Relaxed structures: Ag2Al

Films of Ag2Al with (100) faces were cut to different thicknesses. Each has the bulk's composition, and bare surfaces. Indices refer to the conventional cell of the ordered crystal (P4/nmm). On the cubic axes of the simpler crystal in which Al and Ag aren't told apart, (100) is of the type {110}. The in-plane lattice was held at the bulk's, and all atoms relaxed.

Ag2Al (P4/nmm), relaxed in r2SCAN:
{"group": "P4/nmm", "origin": 2, "cell": {"a": 2.857, "c": 12.332}, "sites": [["Ag", "2c", 0.25, 0.25, 0.2593], ["Ag", "2c", 0.25, 0.25, 0.9149], ["Al", "2c", 0.25, 0.25, 0.5814]]}

Ag2Al (P4/nmm), relaxed in PBEsol:
{"group": "P4/nmm", "origin": 2, "cell": {"a": 2.852, "c": 12.098}, "sites": [["Ag", "2c", 0.25, 0.25, 0.2573], ["Ag", "2c", 0.25, 0.25, 0.9156], ["Al", "2c", 0.25, 0.25, 0.5836]]}

Ag2Al (P4/nmm), relaxed in r2SCAN+SOC:
{"group": "P4/nmm", "origin": 2, "cell": {"a": 2.857, "c": 12.325}, "sites": [["Ag", "2c", 0.25, 0.25, 0.2593], ["Ag", "2c", 0.25, 0.25, 0.9149], ["Al", "2c", 0.25, 0.25, 0.5815]]}

The (100) surface of Ag2Al (P4/nmm), 4.3 Å film, relaxed in r2SCAN:
9
Lattice="2.8574 0 0 0 12.3329 0 0 0 15.8521" pbc="T T F"
Al 0 7.17 6.536
Ag 0 11.295 6.544
Ag 0 3.191 6.553
Ag 1.429 1.054 7.926
Al 1.429 5.149 7.926
Ag 1.429 9.144 7.926
Ag 0 3.191 9.299
Al 0 7.17 9.316
Ag 0 11.295 9.308

The (100) surface of Ag2Al (P4/nmm), 4.3 Å film, relaxed in PBEsol:
9
Lattice="2.8521 0 0 0 12.0982 0 0 0 15.8521" pbc="T T F"
Ag 0 3.117 6.548
Al 0 7.049 6.523
Ag 0 11.09 6.555
Ag 1.426 1.038 7.926
Al 1.426 5.007 7.926
Ag 1.426 8.988 7.926
Ag 0 3.117 9.305
Al 0 7.049 9.329
Ag 0 11.09 9.297

The (100) surface of Ag2Al (P4/nmm), 4.3 Å film, relaxed in r2SCAN+SOC:
9
Lattice="2.8568 0 0 0 12.3252 0 0 0 15.8521" pbc="T T F"
Al 0 7.166 6.536
Ag 0 11.288 6.545
Ag 0 3.188 6.553
Ag 1.428 1.053 7.926
Al 1.428 5.146 7.926
Ag 1.428 9.139 7.926
Ag 0 3.188 9.299
Al 0 7.166 9.316
Ag 0 11.288 9.307

The (100) surface of Ag2Al (P4/nmm), 5.7 Å film, relaxed in r2SCAN:
12
Lattice="2.8574 0 0 0 12.3329 0 0 0 17.2781" pbc="T T F"
Al 0 5.549 6.232
Ag 1.429 7.875 6.39
Ag 0 2.978 7.279
Ag 1.429 0.406 7.456
Ag 0 10.157 7.521
Al 1.429 4.929 8.631
Al 0 7.404 8.647
Ag 1.429 2.176 9.757
Ag 0 11.927 9.822
Ag 1.429 9.355 9.999
Ag 0 4.458 10.888
Al 1.429 6.784 11.046

The (100) surface of Ag2Al (P4/nmm), 5.7 Å film, relaxed in PBEsol:
12
Lattice="2.8521 0 0 0 12.0982 0 0 0 17.2781" pbc="T T F"
Al 0 5.405 6.202
Ag 1.426 7.696 6.403
Ag 0 2.902 7.267
Ag 1.426 0.377 7.477
Ag 0 9.94 7.557
Al 1.426 4.801 8.631
Al 0 7.297 8.647
Ag 1.426 2.158 9.722
Ag 0 11.721 9.802
Ag 1.426 9.197 10.011
Ag 0 4.402 10.875
Al 1.426 6.693 11.076

The (100) surface of Ag2Al (P4/nmm), 5.7 Å film, relaxed in r2SCAN+SOC:
12
Lattice="2.8568 0 0 0 12.3252 0 0 0 17.2781" pbc="T T F"
Al 0 5.544 6.232
Ag 1.428 7.869 6.392
Ag 0 2.975 7.279
Ag 1.428 0.405 7.457
Ag 0 10.15 7.523
Al 1.428 4.925 8.631
Al 0 7.4 8.647
Ag 1.428 2.175 9.755
Ag 0 11.92 9.821
Ag 1.428 9.35 9.999
Ag 0 4.456 10.886
Al 1.428 6.781 11.046

The (100) surface of Ag2Al (P4/nmm), 7.1 Å film, relaxed in r2SCAN:
15
Lattice="2.8574 0 0 0 12.3329 0 0 0 18.7042" pbc="T T F"
Ag 0 3.18 6.571
Ag 0 11.318 6.555
Al 0 7.151 6.68
Ag 1.429 9.176 7.83
Ag 1.429 1.051 7.864
Al 1.429 5.123 7.93
Ag 0 3.153 9.352
Al 0 7.211 9.352
Ag 0 11.297 9.352
Ag 1.429 1.051 10.84
Al 1.429 5.123 10.774
Ag 1.429 9.176 10.874
Al 0 7.151 12.024
Ag 0 3.18 12.133
Ag 0 11.318 12.149

The (100) surface of Ag2Al (P4/nmm), 7.1 Å film, relaxed in PBEsol:
15
Lattice="2.8521 0 0 0 12.0982 0 0 0 18.7042" pbc="T T F"
Ag 0 3.078 6.567
Ag 0 11.119 6.56
Al 0 7.039 6.663
Ag 1.426 9.026 7.837
Ag 1.426 1.024 7.892
Al 1.426 4.986 7.894
Ag 0 3.095 9.352
Al 0 7.117 9.352
Ag 0 11.083 9.352
Ag 1.426 1.024 10.812
Al 1.426 4.986 10.811
Ag 1.426 9.026 10.867
Al 0 7.039 12.041
Ag 0 3.078 12.137
Ag 0 11.119 12.144

The (100) surface of Ag2Al (P4/nmm), 7.1 Å film, relaxed in r2SCAN+SOC:
15
Lattice="2.8568 0 0 0 12.3252 0 0 0 18.7042" pbc="T T F"
Ag 0 3.176 6.571
Ag 0 11.312 6.557
Al 0 7.147 6.679
Ag 1.428 9.17 7.83
Ag 1.428 1.05 7.865
Al 1.428 5.119 7.928
Ag 0 3.152 9.352
Al 0 7.208 9.352
Ag 0 11.29 9.352
Ag 1.428 1.05 10.839
Al 1.428 5.119 10.776
Ag 1.428 9.17 10.874
Al 0 7.147 12.025
Ag 0 3.176 12.133
Ag 0 11.312 12.147

The (100) surface of Ag2Al (P4/nmm), 8.6 Å film, relaxed in r2SCAN:
18
Lattice="2.8574 0 0 0 12.3329 0 0 0 20.1302" pbc="T T F"
Ag 0 3.18 6.6
Al 0 7.082 6.619
Ag 0 11.31 6.592
Ag 1.429 9.119 7.748
Ag 1.429 1.065 7.864
Al 1.429 5.112 7.916
Ag 0 3.188 9.441
Al 0 7.171 9.359
Ag 0 11.283 9.375
Ag 1.429 9.145 10.689
Ag 1.429 1.05 10.755
Al 1.429 5.161 10.771
Al 0 7.221 12.215
Ag 0 11.268 12.267
Ag 0 3.214 12.382
Ag 1.429 1.022 13.539
Al 1.429 5.251 13.511
Ag 1.429 9.153 13.53

The (100) surface of Ag2Al (P4/nmm), 8.6 Å film, relaxed in PBEsol:
18
Lattice="2.8521 0 0 0 12.0982 0 0 0 20.1302" pbc="T T F"
Ag 0 3.054 6.569
Al 0 6.98 6.576
Ag 0 11.097 6.608
Al 1.426 4.957 7.822
Ag 1.426 8.957 7.782
Ag 1.426 1.029 7.894
Ag 0 3.125 9.41
Al 0 7.068 9.352
Ag 0 11.064 9.374
Ag 1.426 8.973 10.72
Ag 1.426 1.034 10.756
Al 1.426 5.031 10.778
Ag 0 11.07 12.236
Ag 0 3.142 12.348
Al 0 7.141 12.308
Ag 1.426 1.001 13.522
Al 1.426 5.118 13.554
Ag 1.426 9.044 13.562

The (100) surface of Ag2Al (P4/nmm), 8.6 Å film, relaxed in r2SCAN+SOC:
18
Lattice="2.8568 0 0 0 12.3252 0 0 0 20.1302" pbc="T T F"
Ag 0 3.175 6.6
Al 0 7.079 6.619
Ag 0 11.304 6.593
Ag 1.428 9.114 7.749
Ag 1.428 1.063 7.865
Al 1.428 5.107 7.913
Ag 0 3.186 9.44
Al 0 7.168 9.359
Ag 0 11.276 9.375
Ag 1.428 9.139 10.69
Ag 1.428 1.049 10.755
Al 1.428 5.158 10.771
Al 0 7.218 12.217
Ag 0 11.262 12.265
Ag 0 3.211 12.381
Ag 1.428 1.021 13.537
Al 1.428 5.246 13.512
Ag 1.428 9.15 13.53
